Relaxed structures: Ho2CN2O2

In Ho2CN2O2, a fraction x of the N atoms was replaced by P. Every composition used one cell of 14 atoms with 4 of these sites, and the atoms and the lattice relaxed.

Ho2CN2O2 (P-3m1), spin-polarized, relaxed in PBEsol:
{"group": "P-3m1", "cell": {"a": 3.68, "c": 8.086}, "sites": [["C", "1a", 0, 0, 0], ["Ho", "2d", "1/3", "2/3", 0.322], ["N", "2c", 0, 0, 0.1525], ["O", "2d", "1/3", "2/3", 0.602]]}
